Relaxed structures: Eu2CrMnBi4

In Eu2CrMnBi4, every Bi atom was replaced by As or Sb. Each began in the structure of Eu2CrMnBi4, and the atoms and the lattice relaxed within its symmetry.

Eu2CrMnSb4 (Imm2), held on the lattice of Eu2CrMnBi4, spin-polarized, relaxed in PBE:
{"group": "Imm2", "cell": {"a": 4.532, "b": 4.555, "c": 21.76}, "sites": [["Cr", "2b", 0, 0.5, 0.7506], ["Eu", "2a", 0, 0, 0.1179], ["Eu", "2a", 0, 0, 0.8812], ["Mn", "2b", 0, 0.5, 0.2505], ["Sb", "2a", 0, 0, 0.3237], ["Sb", "2a", 0, 0, 0.677], ["Sb", "2b", 0, 0.5, 0.4999], ["Sb", "2b", 0, 0.5, 0.9991]]}
